Computed properties of Pt3Pd3Ag3In2Si (Cmm2)

Pt3Pd3Ag3In2Si was derived from PtPdAgGa (P4mm) by replacing 66.7% of the Ga by In in an ordered pattern, then replacing Ga by Si.

Method
The DFT code relaxed the cell in PBEsol, with the DFT code's soft PAW datasets, plane waves to 420 eV, Gaussian smearing of 0.1 eV. A copy was also relaxed with the machine-learned potential PET-OMat-S.

Computing times, on virtual CPUs of a shared AMD EPYC server
Method | k-points | One run
PBEsol | 8×8×5 | 2.5 min on 1 CPU
PET-OMat-S | n/a | under 1 s on 1 CPU
One run is the wall time to compute the 12-atom cell from scratch, at fixed geometry with those k-points, plus any analysis of its bands, orbitals and charges, which differs between methods.

The cell's proportions changed by 36% as it relaxed. PBEsol: This metal's shear constants change too much with the k-mesh or smearing to give. The density of states is a broadened average over interpolated bands, and can be 20% or more from the value at the Fermi level itself.

Structure
data_Pt3Pd3Ag3In2Si
_symmetry_space_group_name_H-M 'Cmm2'
_symmetry_Int_Tables_number 35
_cell_length_a 4.582
_cell_length_b 13.996
_cell_length_c 5.945
_cell_angle_alpha 90
_cell_angle_beta 90
_cell_angle_gamma 90
loop_
_atom_site_label
_atom_site_fract_x
_atom_site_fract_y
_atom_site_fract_z
In1 0 0.325 0.2189
Si1 0 0 0.2189
Pd1 0 0.1546 0.9801
Pd2 0 0.5 0.9893
Ag1 0 0.3225 0.7142
Ag2 0 0 0.7356
Pt1 0 0.1436 0.4506
Pt2 0 0.5 0.4562

Stability
At 0 K, PET-OMat-S finds it unstable, with imaginary vibration in a supercell of 48 atoms (down to 26i cm⁻¹).

Properties
Property | PBEsol | PET-OMat-S
Formation energy (eV/atom) | −0.304 | −0.296
Volume per atom (Å³) | 15.89 | 16.77
Bulk modulus (GPa) | n/a | 123
Density of states within 0.4 eV of E_F (states/eV per atom) | 0.33 | n/a
Highest phonon at Γ (cm⁻¹) | 310 | 301

It has no band gap in PBEsol. r2SCAN in a DFT program has no result, as it relaxes the crystal to another structure. The hybrid HSE06 in a DFT program has no result, as it relaxes the crystal to another structure.